Hexagonal K4Na2AsBi from first principles

The starting structure is a calculated one from the Open Quantum Materials Database.

GPAW relaxed the cell in PBEsol, with GPAW's PBE PAW data sets, plane waves to 550 eV, Gaussian smearing of 0.02 eV. A copy was also relaxed with the hybrid HSE06 (VASP), the machine-learned potential PET-MAD-S 1.6 and r2SCAN (GPAW).

Computing times, on virtual CPUs of a shared Intel Xeon server
Method | k-points | One run
PBEsol (GPAW) | 6×6×3 | 2.1 min on 2 CPUs
r2SCAN (GPAW) | 6×6×3 | 4.3 min on 4 CPUs
mTASK (VASP) | 6×6×3 | not given
HSE06 (VASP) | 3×3×2 | not given
sX-LDA (VASP) | 3×3×2 | not given
PET-MAD-S 1.6 | n/a | under 1 s on 1 CPU
One run is the wall time to compute the 8-atom cell from scratch, at fixed geometry with those k-points, plus any analysis of its bands, orbitals and charges, which differs between methods. Semilocal runs correct the energies, forces and stresses of HSE06 (VASP) and sX-LDA (VASP) for a coarse k-mesh, and a single run's time leaves them out.

Spin-orbit coupling is left out of the properties listed below, though the crystal holds Bi. The HSE06 k-mesh is coarse, which can put its gap about 0.1 eV off.

The crystal is hexagonal (P-6m2). Its primitive cell in extended XYZ format, in Å:
8
Lattice="5.5015 0 0 -2.7508 4.7645 0 0 0 10.7384" pbc="T T T"
Na 2.751 1.588 0
Na 2.751 1.588 5.369
K 0 0 3.681
K 0 0 7.058
K 0 3.176 1.871
K 0 3.176 8.868
As 0 3.176 5.369
Bi 0 0 0

Property | PBEsol | HSE06 | PET-MAD-S 1.6 | r2SCAN
Band gap (eV) | 0.00 | 0.44 | n/a | 0.39
Formation energy (eV/atom) | −0.378 | −0.434 | −0.526 | −0.512
Volume per atom (Å³) | 35.18 | 36.09 | 35.94 | 35.80
Bulk modulus (GPa) | 15 | n/a | 14 | 16
Harmonic-mean electron mass (m_e) | n/a | 0.102 | n/a | 0.114
Harmonic-mean hole mass (m_e) | n/a | 0.38 | n/a | 0.44
Shear modulus (GPa) | 9 | n/a | 10 | 10
Debye temperature from elasticity (K) | 183 | n/a | 187 | 191
Highest TO phonon at Γ (cm⁻¹) | 167 | n/a | 168 | 167

It has no band gap in PBEsol. mTASK in the program VASP disagrees on the band gap, giving 2.44 eV.

At 0 K, PBEsol finds no imaginary vibration at the zone centre.